Relaxed structures: InAl3O6

In InAl3O6, a fraction x of the Al atoms was replaced by Ga. Every composition used one cell of 10 atoms with 3 of these sites, and the atoms and the lattice relaxed.

InAl2GaO6 (R3), relaxed in PBE:
{"group": "R3", "cell": {"a": 5.066, "c": 13.491}, "sites": [["Al", "3a", 0, 0, 0.1473], ["Al", "3a", 0, 0, 0.6514], ["Ga", "3a", 0, 0, 0.3573], ["In", "3a", 0, 0, 0.8685], ["O", "9b", 0.0102, 0.3687, 0.4105], ["O", "9b", 0.0185, 0.6154, 0.9147]]}

InAlGa2O6 (R3), relaxed in PBE:
{"group": "R3", "cell": {"a": 5.127, "c": 13.809}, "sites": [["Al", "3a", 0, 0, 0.3486], ["Ga", "3a", 0, 0, 0.139], ["Ga", "3a", 0, 0, 0.6481], ["In", "3a", 0, 0, 0.8618], ["O", "9b", 0.0173, 0.343, 0.4131], ["O", "9b", 0.0267, 0.7276, 0.2544]]}
